Relaxed structures: Cd3SeTe2

A uniaxial stress strained Cd3SeTe2 along [1-100]. Positive strain is tensile. Indices refer to the conventional cell of the ordered crystal (P3m1). On the cubic axes of the simpler crystal in which Se and Te aren't told apart, [1-100] is of the type <211>. The atoms and the rest of the lattice relaxed, so that the only stress is the imposed one.

Cd3SeTe2 (P3m1), relaxed in PBE (VASP):
{"group": "P3m1", "cell": {"a": 4.585, "c": 11.22}, "sites": [["Cd", "1a", 0, 0, 0.0127], ["Cd", "1b", "1/3", "2/3", 0.3207], ["Cd", "1c", "2/3", "1/3", 0.6662], ["Se", "1b", "1/3", "2/3", 0.0813], ["Te", "1a", 0, 0, 0.7573], ["Te", "1c", "2/3", "1/3", 0.4118]]}

Cd3SeTe2 (P3m1), -0.5% uniaxial strain along [1-100], relaxed in PBE (VASP):
{"group": "Cm", "cell": {"a": 7.901, "b": 4.595, "c": 11.232, "beta": 90.18}, "sites": [["Cd", "2a", 0.1662, 0.5, 0.334], ["Cd", "2a", 0.3329, 0, 0.6795], ["Cd", "2a", 0.4999, 0.5, 0.9875], ["Se", "2a", 0.3337, 0, 0.9185], ["Te", "2a", 0.0002, 0, 0.2426], ["Te", "2a", 0.1669, 0.5, 0.588]]}

Cd3SeTe2 (P3m1), +0.5% uniaxial strain along [1-100], relaxed in PBE (VASP):
{"group": "Cm", "cell": {"a": 7.981, "b": 4.575, "c": 11.207, "beta": 90.18}, "sites": [["Cd", "2a", 0.1663, 0.5, 0.6791], ["Cd", "2a", 0.3329, 0, 0.3337], ["Cd", "2a", 0.5, 0.5, 0.9872], ["Se", "2a", 0.1671, 0.5, 0.9188], ["Te", "2a", 0.0002, 0, 0.2429], ["Te", "2a", 0.3336, 0, 0.5883]]}

Cd3SeTe2 (P3m1), +1% uniaxial strain along [1-100], relaxed in PBE (VASP):
{"group": "Cm", "cell": {"a": 8.02, "b": 4.565, "c": 11.195, "beta": 90.35}, "sites": [["Cd", "2a", 0.1659, 0.5, 0.679], ["Cd", "2a", 0.3324, 0, 0.3335], ["Cd", "2a", 0.4999, 0.5, 0.987], ["Se", "2a", 0.1675, 0.5, 0.9189], ["Te", "2a", 0.0004, 0, 0.2431], ["Te", "2a", 0.3339, 0, 0.5885]]}

Cd3SeTe2 (P3m1), +1% uniaxial strain along [1-100], other dimensions held, relaxed in PBE (VASP):
{"group": "Cm", "cell": {"a": 8.02, "b": 4.585, "c": 11.22, "beta": 90.0}, "sites": [["Cd", "2a", 0.1661, 0.5, 0.6789], ["Cd", "2a", 0.3325, 0, 0.3335], ["Cd", "2a", 0.4996, 0.5, 0.9871], ["Se", "2a", 0.1672, 0.5, 0.9188], ["Te", "2a", 0.0005, 0, 0.2431], ["Te", "2a", 0.3341, 0, 0.5885]]}
